Computed properties of Sc2MnCuSn4 (Amm2)

Sc2MnCuSn4 was modelled from Sc2MnCuGa4 (Amm2) by replacing Ga by Sn.

Method
PBEsol: plane-wave DFT (VASP), gave the structure
SevenNet-l3i5: machine-learned potential, relaxed for itself
r2SCAN: meta-GGA DFT (GPAW), at the PBEsol geometry
v2-sregTM: meta-GGA DFT (VASP), at the PBEsol geometry

Computing times, on virtual CPUs of a shared Intel Xeon server
Method | k-points | One run
PBEsol (VASP) | 6×10×10 | not given
r2SCAN (GPAW) | 6×10×10 | 17 min on 8 CPUs
v2-sregTM (VASP) | 6×10×10 | not given
SevenNet-l3i5 | n/a | under 1 s on 1 CPU
PBEsol+DMFT (w2dynamics) | 10×10×6 | not given
One run is the wall time to compute the 8-atom cell from scratch, at fixed geometry with those k-points, plus any analysis of its bands, orbitals and charges, which differs between methods. DMFT's k-points and times are for primitive cells, which can have fewer atoms, and one run covers its bands and all the iterations of its loop.

The formation energy's elemental references include antiferromagnetic fcc Mn. v2-sregTM is a simplified and regularised form of Tao and Mo's meta-GGA. The density of states is a broadened average over interpolated bands, and can be 20% or more from the value at the Fermi level itself. The spins were started parallel, and another order may lie lower.

Properties
Formation energy (eV/atom): PBEsol gives −0.305, SevenNet-l3i5 gives −0.265
Spin moment per atom (μB): PBEsol gives 0.27, r2SCAN gives 0.32, v2-sregTM gives 0.29
Volume per atom (Å³): PBEsol gives 19.76, SevenNet-l3i5 gives 20.97
Bulk modulus (GPa): SevenNet-l3i5 gives 61
Density of states at E_F (states/eV per atom): PBEsol gives 0.54, r2SCAN gives 0.40, v2-sregTM gives 0.48

It has no band gap in PBEsol, and the states at the Fermi level are mainly Mn d and Sc d. Dynamical mean-field theory (PBEsol+DMFT in w2dynamics; U = 6 eV and J = 0.76 eV on Mn d) describes the paramagnet at 600 K. Such results depend on U and J. The paramagnet is a bad metal, in which d electrons of Mn scatter too strongly to form quasiparticles, so it has no mass enhancement. It has unscreened d moments of up to 2.2 μB.

Stability
At 0 K, SevenNet-l3i5 finds a vibration that is very soft or unstable.

Structure
The crystal is orthorhombic (Amm2). Its primitive cell in POSCAR format:
Sc2MnCuSn4
1.0
7.2555 0 0
0 2.0325 5.3604
0 -2.0325 5.3604
Sc Mn Cu Sn
2 1 1 4
Direct
0 0.0096 0.0096
0.5 0.1415 0.1415
0 0.2837 0.2837
0.5 0.8647 0.8647
0.2093 0.7083 0.7083
0.7907 0.7083 0.7083
0.2911 0.4396 0.4396
0.7089 0.4396 0.4396